Mn6ZnGaN2 (Fm-3m)

This crystal was derived from Mn3NiN (Pm-3m) by replacing Ni by Ga, then replacing 50% of the Ga by Zn in an ordered pattern.

The geometry is from LDA (Quantum ESPRESSO, 50 Ry cutoff) under symmetry constraints. Single-point runs followed with r2SCAN+rVV10 (VASP). Values from the machine-learned potential MACE-MPA-0 follow a separate relaxation.

Computing times, on virtual CPUs of a shared server
Method | k-points | One run
LDA (Quantum ESPRESSO) | 8×8×8 | 2.7 min on 8 CPUs
r2SCAN+rVV10 (VASP) | 8×8×8 | not given
MACE-MPA-0 | n/a | under 1 s on 1 CPU
One run is the wall time to compute the 10-atom cell from scratch, at fixed geometry with those k-points, plus any analysis of its bands, orbitals and charges, which differs between methods.

The formation energy's elemental references include antiferromagnetic fcc Mn. Bulk Mn6ZnGaN2 was computed with parallel spins. At its relaxed geometry under LDA, one antiparallel start ends within 15 meV per magnetic atom, so the true order is left open.

data_Mn6ZnGaN2
_symmetry_space_group_name_H-M 'Fm-3m'
_symmetry_Int_Tables_number 225
_cell_length_a 7.378
_cell_length_b 7.378
_cell_length_c 7.378
_cell_angle_alpha 90
_cell_angle_beta 90
_cell_angle_gamma 90
loop_
_atom_site_label
_atom_site_fract_x
_atom_site_fract_y
_atom_site_fract_z
N1 0.25 0.25 0.25
Mn1 0 0.25 0.25
Zn1 0 0 0
Ga1 0 0 0.5

Formation energy (eV/atom): LDA gives −0.437, MACE-MPA-0 gives −0.337
Spin moment per atom (μB): LDA gives 0.62, r2SCAN+rVV10 gives 1.67
Volume per atom (Å³): LDA gives 10.04, MACE-MPA-0 gives 11.08
Bulk modulus (GPa): MACE-MPA-0 gives 141

It has no band gap in LDA, and the states at the Fermi level are mainly Mn d. In VASP, LDA gives a spin moment per atom of 0.56 μB.

At 0 K, MACE-MPA-0 finds no imaginary vibration in a supercell of 80 atoms.